Relaxed structures: Pb2Sn2SeTe3

Films of Pb2Sn2SeTe3 with (010) faces were cut to different thicknesses. Each has the bulk's composition, and bare surfaces. Indices refer to the conventional cell of the ordered crystal (C2/m). The in-plane lattice was held at the bulk's, and all atoms relaxed.

The (010) surface of Pb2Sn2SeTe3 (C2/m), 4.4 Å film, relaxed in r2SCAN:
16
Lattice="7.7848 -0.0002 0 -2.5947 14.7008 0 0 0 15.2214" pbc="T T F"
Te 3.892 0 6.407
Sn 6.512 1.784 6.554
Te 1.211 3.884 6.586
Te 3.979 10.816 6.586
Sn -1.322 12.917 6.554
Pb 3.975 5.538 6.8
Pb 1.215 9.163 6.8
Se -1.297 7.35 7.012
Se 0 0 8.209
Pb 2.513 1.812 8.421
Pb 2.678 12.888 8.421
Te 5.277 3.466 8.635
Te -0.087 11.235 8.635
Sn -0.025 5.567 8.667
Sn 5.215 9.134 8.667
Te 2.595 7.35 8.815

The (010) surface of Pb2Sn2SeTe3 (C2/m), 4.4 Å film, relaxed in PBEsol:
16
Lattice="7.6776 0 0 -2.5585 14.5118 0 0 0 15.2214" pbc="T T F"
Te 3.839 0 6.324
Te 1.196 3.826 6.495
Te 3.923 10.686 6.495
Sn 6.425 1.759 6.653
Sn -1.305 12.753 6.653
Pb 3.911 5.465 6.877
Se -1.279 7.256 6.882
Pb 1.208 9.047 6.877
Se 0 0 8.34
Pb 2.487 1.791 8.345
Pb 2.632 12.721 8.345
Sn -0.026 5.497 8.568
Sn 5.145 9.015 8.568
Te 5.203 3.43 8.727
Te -0.084 11.082 8.727
Te 2.56 7.256 8.898

The (010) surface of Pb2Sn2SeTe3 (C2/m), 6.7 Å film, relaxed in r2SCAN:
24
Lattice="7.7848 -0.0002 0 -2.5947 14.7008 0 0 0 17.4428" pbc="T T F"
Te 3.892 0 6.429
Te 1.272 3.788 6.468
Te 3.919 10.913 6.468
Pb 3.805 5.371 6.554
Pb 1.385 9.33 6.554
Sn 6.433 1.564 6.655
Sn -1.243 13.137 6.655
Se -1.297 7.35 6.816
Se 0 0 8.721
Pb 2.493 1.98 8.721
Te 5.308 3.52 8.721
Sn -0.094 5.764 8.721
Te 2.595 7.35 8.721
Sn 5.284 8.936 8.721
Te -0.118 11.18 8.721
Pb 2.697 12.721 8.721
Se -1.297 7.35 10.627
Sn 6.433 1.564 10.788
Sn -1.243 13.137 10.788
Pb 3.805 5.371 10.889
Pb 1.385 9.33 10.889
Te 3.892 0 11.014
Te 1.272 3.788 10.975
Te 3.919 10.913 10.975

The (010) surface of Pb2Sn2SeTe3 (C2/m), 6.7 Å film, relaxed in PBEsol:
24
Lattice="7.6776 0 0 -2.5585 14.5118 0 0 0 17.4428" pbc="T T F"
Te 3.839 0 6.511
Te 1.183 3.763 6.536
Te 3.936 10.749 6.536
Pb 3.914 5.462 6.575
Pb 1.206 9.05 6.575
Sn 6.476 1.669 6.684
Sn -1.357 12.843 6.684
Se -1.279 7.256 6.788
Se 0 0 8.721
Pb 2.52 1.869 8.721
Te 5.196 3.573 8.721
Sn -0.031 5.551 8.721
Te 2.56 7.256 8.721
Sn 5.15 8.961 8.721
Te -0.077 10.939 8.721
Pb 2.599 12.643 8.721
Se -1.279 7.256 10.655
Sn 6.476 1.669 10.759
Sn -1.357 12.843 10.759
Te 3.839 0 10.932
Te 1.183 3.763 10.907
Pb 3.914 5.462 10.867
Pb 1.206 9.05 10.867
Te 3.936 10.749 10.907

The (010) surface of Pb2Sn2SeTe3 (C2/m), 8.9 Å film, relaxed in r2SCAN:
32
Lattice="7.7848 -0.0002 0 -2.5947 14.7008 0 0 0 19.6643" pbc="T T F"
Te 3.892 0 6.313
Te 1.193 3.858 6.361
Te 3.997 10.843 6.361
Sn 6.51 1.71 6.623
Pb 3.943 5.521 6.56
Se -1.297 7.35 6.629
Pb 1.248 9.18 6.56
Sn -1.32 12.991 6.623
Pb 2.502 1.869 8.337
Pb 2.688 12.832 8.337
Se 0 0 8.391
Sn -0.054 5.614 8.373
Sn 5.245 9.087 8.373
Te 5.221 3.584 8.552
Te 2.595 7.35 8.603
Te -0.031 11.117 8.552
Te 3.892 0 11.061
Te 1.267 3.767 11.112
Te 3.924 10.934 11.112
Sn 6.542 1.736 11.292
Pb 3.985 5.482 11.328
Se -1.297 7.35 11.273
Pb 1.205 9.219 11.328
Sn -1.352 12.964 11.292
Se 0 0 13.035
Sn -0.022 5.64 13.041
Sn 5.212 9.061 13.041
Pb 2.545 1.83 13.105
Pb 2.645 12.871 13.105
Te 5.295 3.493 13.304
Te -0.105 11.208 13.304
Te 2.595 7.35 13.351

The (010) surface of Pb2Sn2SeTe3 (C2/m), 8.9 Å film, relaxed in PBEsol:
32
Lattice="7.6776 0 0 -2.5585 14.5118 0 0 0 19.6643" pbc="T T F"
Te 3.839 0 6.336
Te 1.163 3.799 6.401
Te 3.956 10.713 6.401
Pb 3.887 5.448 6.672
Se -1.279 7.256 6.654
Pb 1.232 9.063 6.672
Sn 6.444 1.673 6.789
Sn -1.325 12.839 6.789
Pb 2.471 1.841 8.371
Sn -0.061 5.547 8.433
Sn 5.18 8.965 8.433
Pb 2.648 12.671 8.371
Se 0 0 8.64
Te 5.15 3.543 8.687
Te 2.56 7.256 8.718
Te -0.031 10.969 8.687
Te 3.839 0 10.947
Te 1.248 3.713 10.977
Se -1.279 7.256 11.024
Te 3.871 10.799 10.977
Sn 6.46 1.709 11.231
Sn -1.34 12.803 11.231
Pb 3.927 5.415 11.294
Pb 1.192 9.097 11.294
Sn -0.046 5.583 12.875
Sn 5.165 8.929 12.875
Se 0 0 13.011
Pb 2.512 1.808 12.992
Pb 2.607 12.704 12.992
Te 5.235 3.457 13.264
Te 2.56 7.256 13.329
Te -0.116 11.055 13.264

The (010) surface of Pb2Sn2SeTe3 (C2/m), 11.1 Å film, relaxed in r2SCAN:
40
Lattice="7.7848 -0.0002 0 -2.5947 14.7008 0 0 0 21.8857" pbc="T T F"
Te 3.892 0 6.337
Te 1.247 3.855 6.417
Te 3.944 10.845 6.417
Sn 6.474 1.609 6.645
Pb 3.896 5.432 6.556
Pb 1.294 9.269 6.556
Sn -1.284 13.092 6.645
Se -1.297 7.35 6.728
Se 0 0 8.531
Sn -0.053 5.623 8.504
Sn 5.243 9.078 8.504
Pb 2.515 1.872 8.578
Te 5.28 3.528 8.642
Te 2.595 7.35 8.617
Te -0.09 11.173 8.642
Pb 2.675 12.829 8.578
Te 3.892 0 10.943
Sn 6.604 1.822 10.943
Te 1.263 3.696 10.943
Pb 4.083 5.612 10.943
Se -1.297 7.35 10.943
Pb 1.107 9.088 10.943
Te 3.927 11.004 10.943
Sn -1.414 12.878 10.943
Te 5.28 3.528 13.243
Te -0.09 11.173 13.243
Pb 2.515 1.872 13.308
Te 2.595 7.35 13.269
Pb 2.675 12.829 13.308
Se 0 0 13.355
Sn -0.053 5.623 13.382
Sn 5.243 9.078 13.382
Sn 6.474 1.609 15.24
Se -1.297 7.35 15.157
Sn -1.284 13.092 15.24
Pb 3.896 5.432 15.33
Pb 1.294 9.269 15.33
Te 3.892 0 15.549
Te 1.247 3.855 15.469
Te 3.944 10.845 15.469

The (010) surface of Pb2Sn2SeTe3 (C2/m), 11.1 Å film, relaxed in PBEsol:
40
Lattice="7.6776 0 0 -2.5585 14.5118 0 0 0 21.8857" pbc="T T F"
Te 3.839 0 6.387
Te 1.194 3.805 6.521
Te 3.925 10.707 6.521
Pb 3.913 5.423 6.617
Pb 1.206 9.089 6.617
Sn 6.481 1.621 6.691
Sn -1.362 12.891 6.691
Se -1.279 7.256 6.838
Pb 2.503 1.828 8.565
Pb 2.616 12.684 8.565
Se 0 0 8.671
Te 5.223 3.492 8.665
Sn -0.045 5.539 8.664
Te 2.56 7.256 8.675
Sn 5.164 8.972 8.664
Te -0.104 11.019 8.665
Te 3.839 0 10.943
Sn 6.48 1.697 10.943
Te 1.262 3.656 10.943
Pb 3.937 5.433 10.943
Se -1.279 7.256 10.943
Pb 1.182 9.079 10.943
Te 3.857 10.856 10.943
Sn -1.361 12.815 10.943
Se 0 0 13.215
Te 5.223 3.492 13.221
Sn -0.045 5.539 13.222
Te 2.56 7.256 13.21
Sn 5.164 8.972 13.222
Te -0.104 11.019 13.221
Pb 2.503 1.828 13.321
Pb 2.616 12.684 13.321
Se -1.279 7.256 15.047
Sn 6.481 1.621 15.195
Sn -1.362 12.891 15.195
Pb 3.913 5.423 15.269
Pb 1.206 9.089 15.269
Te 1.194 3.805 15.365
Te 3.925 10.707 15.365
Te 3.839 0 15.499
